PtCoNi2Si2 (P4mm)

This crystal was derived from PtPdNi2Si2 (P4mm) by replacing Pd by Co.

Structure relaxed by r2SCAN in our DFT code. Relaxed separately: the hybrid HSE06 (our DFT code) and PBEsol (our DFT code).

Computing times, on virtual CPUs of a shared AMD EPYC server
Method | k-points | One run
r2SCAN (our DFT code) | 10×10×6 | 58 s on 1 CPU
PBEsol (our DFT code) | 10×10×6 | 37 s on 1 CPU
MVS (VASP) | 10×10×6 | not given
SCAN (VASP) | 10×10×6 | not given
HSE06 (our DFT code) | 8×8×5 | 85 s on 2 CPUs
RPA@r2SCAN (VASP) | n/a | not given
One run is the wall time to compute the 6-atom cell from scratch, at fixed geometry with those k-points, plus any analysis of its bands, orbitals and charges, which differs between methods. The RPA's time for a cell covers about twenty starts of its program, on the primitive cell and several k-meshes, which count as one run.

The properties listed below are for a state with no moment on Co or Ni. HSE06 tends to make a metal's bands too wide and its moments too large, so a GGA is often nearer to measurement. The density of states is a broadened average over interpolated bands, and can be 20% or more from the value at the Fermi level itself. A review of the runs doubts the formation energy, density of states and volume per atom from HSE06 (our DFT code), as a missing or small moment may come from starting with too little spin, or none.

The crystal is tetragonal (P4mm). Its primitive cell in JSON:
{"lattice_angstrom": [[3.4576, 0.0, 0.0], [0.0, 3.4576, 0.0], [0.0, 0.0, 5.9563]], "species": ["Si", "Si", "Ni", "Ni", "Co", "Pt"], "fractional": [[0.0, 0.0, 0.7425], [0.5, 0.5, 0.2499], [0.5, 0.0, 0.0047], [0.0, 0.5, 0.0047], [0.0, 0.0, 0.3604], [0.5, 0.5, 0.6358]]}

Property | Method and value
Formation energy (eV/atom) | r2SCAN gives −0.469, HSE06 gives −0.463, PBEsol gives −0.576
Volume per atom (Å³) | r2SCAN gives 11.87, HSE06 gives 11.72, PBEsol gives 11.78
Bulk modulus (GPa) | HSE06 gives 230, PBEsol gives 229
Density of states at E_F (states/eV per atom) | r2SCAN gives 0.54, HSE06 gives 0.34, PBEsol gives 0.56
Shear modulus (GPa) | HSE06 gives 76, PBEsol gives 69
Debye temperature from elasticity (K) | HSE06 gives 403, PBEsol gives 387

It has no band gap in r2SCAN, and the states at the Fermi level are mainly Co d and Ni d. It has none in HSE06 either.

At 0 K, r2SCAN finds no imaginary vibration at the zone centre. The RPA's numerical error is about 5 meV per atom in a crystal with a clear gap and 15 in one without, or at times three times that, so it doesn't resolve smaller differences. Its formation energies count from magnetic elements whose own energies can be 0.1 to 0.2 eV per atom off. In RPA@r2SCAN (VASP), at the r2SCAN geometry, this crystal's formation energy from the elements is −0.419 eV/atom.